Relaxed structures: Au3In3S3Te2Se

In Au3In3S3Te2Se, every In atom was replaced by Sc or Ga. Each began in the structure of Au3In3S3Te2Se, and the atoms and the lattice relaxed within its symmetry.

Au3In3S3Te2Se (Cm), relaxed in r2SCAN (VASP) (doubtful: this method may have relaxed the cell to another structure than the given one):
{"group": "Cm", "cell": {"a": 7.591, "b": 13.152, "c": 7.397, "beta": 109.89}, "sites": [["Au", "2a", 0.3692, 0, 0.0649], ["Au", "4b", 0.3478, 0.3402, 0.0634], ["In", "2a", 0.3336, 0.5, 0.5005], ["In", "4b", 0.3325, 0.1668, 0.4984], ["S", "2a", 0.2024, 0, 0.609], ["S", "4b", 0.2028, 0.3345, 0.6092], ["Se", "2a", 0.208, 0.5, 0.1225], ["Te", "4b", 0.1985, 0.1667, 0.0951]]}

Au3Sc3S3Te2Se (Cm), relaxed in r2SCAN (VASP):
{"group": "Cm", "cell": {"a": 6.865, "b": 14.472, "c": 5.807, "beta": 97.15}, "sites": [["Au", "2a", 0.4028, 0, 0.9231], ["Au", "4b", 0.389, 0.3323, 0.9291], ["S", "2a", 0.1496, 0, 0.5895], ["S", "4b", 0.153, 0.3339, 0.58], ["Sc", "2a", 0.2886, 0.5, 0.6515], ["Sc", "4b", 0.2932, 0.1663, 0.6396], ["Se", "2a", 0.2536, 0.5, 0.1077], ["Te", "4b", 0.2557, 0.1646, 0.1299]]}

Au3Sc3S3Te2Se (Cm), relaxed in HSE06 (our DFT code):
{"group": "Cm", "cell": {"a": 6.926, "b": 14.334, "c": 5.801, "beta": 97.7}, "sites": [["Au", "2a", 0.2659, 0, 0.0716], ["Au", "4b", 0.2803, 0.3325, 0.0644], ["S", "2a", 0.0175, 0.5, 0.4127], ["S", "4b", 0.0144, 0.166, 0.4212], ["Sc", "2a", 0.3744, 0.5, 0.3482], ["Sc", "4b", 0.3701, 0.1663, 0.3619], ["Se", "2a", 0.4133, 0.5, 0.8969], ["Te", "4b", 0.4115, 0.1645, 0.8731]]}

Au3Ga3S3Te2Se (Cm), unstable to distortion according to a learned potential, relaxed in r2SCAN (VASP):
{"group": "Cm", "cell": {"a": 6.947, "b": 11.959, "c": 7.642, "beta": 109.51}, "sites": [["Au", "2a", 0.4167, 0, 0.1488], ["Au", "4b", 0.3887, 0.3403, 0.9115], ["Ga", "2a", 0.2951, 0.5, 0.4799], ["Ga", "4b", 0.2699, 0.1573, 0.5087], ["S", "2a", 0.1627, 0, 0.6478], ["S", "4b", 0.1584, 0.339, 0.6085], ["Se", "2a", 0.286, 0.5, 0.1711], ["Te", "4b", 0.241, 0.1915, 0.162]]}

Au3Sc3S3Te2Se (Cm), held on the lattice of Au3In3S3Te2Se, relaxed in PBEsol (our DFT code):
{"group": "Cm", "cell": {"a": 7.504, "b": 12.976, "c": 7.232, "beta": 109.55}, "sites": [["Au", "2a", 0.2516, 0, 0.7878], ["Au", "4b", 0.3559, 0.3368, 0.0402], ["S", "2a", 0.4855, 0, 0.407], ["S", "4b", 0.4569, 0.3284, 0.404], ["Sc", "2a", 0.347, 0.5, 0.5079], ["Sc", "4b", 0.3147, 0.1552, 0.4739], ["Se", "2a", 0.4468, 0.5, 0.8807], ["Te", "4b", 0.4688, 0.1722, 0.8755]]}

Au3Sc3S3Te2Se (Cm), held on the lattice of Au3In3S3Te2Se, relaxed in r2SCAN (VASP) (doubtful: this method may have relaxed the cell to another structure than the given one):
{"group": "Cm", "cell": {"a": 7.592, "b": 13.151, "c": 7.396, "beta": 109.84}, "sites": [["Au", "2a", 0.4144, 0, 0.1945], ["Au", "4b", 0.3147, 0.333, 0.9694], ["S", "2a", 0.1831, 0, 0.5884], ["S", "4b", 0.2072, 0.3313, 0.6011], ["Sc", "2a", 0.3188, 0.5, 0.4844], ["Sc", "4b", 0.3459, 0.1592, 0.5227], ["Se", "2a", 0.2231, 0.5, 0.1208], ["Te", "4b", 0.2007, 0.1708, 0.1274]]}

Au3Sc3S3Te2Se (Cm), held on the lattice of Au3In3S3Te2Se, relaxed in HSE06 (our DFT code) (doubtful: this method may have relaxed the cell to another structure than the given one):
{"group": "Cm", "cell": {"a": 7.584, "b": 13.139, "c": 7.61, "beta": 109.54}, "sites": [["Au", "2a", 0.4125, 0, 0.1824], ["Au", "4b", 0.3212, 0.3339, 0.9737], ["S", "2a", 0.1821, 0, 0.5763], ["S", "4b", 0.2022, 0.3331, 0.6049], ["Sc", "2a", 0.3188, 0.5, 0.4813], ["Sc", "4b", 0.338, 0.1629, 0.5146], ["Se", "2a", 0.2307, 0.5, 0.1343], ["Te", "4b", 0.2049, 0.1727, 0.1343]]}
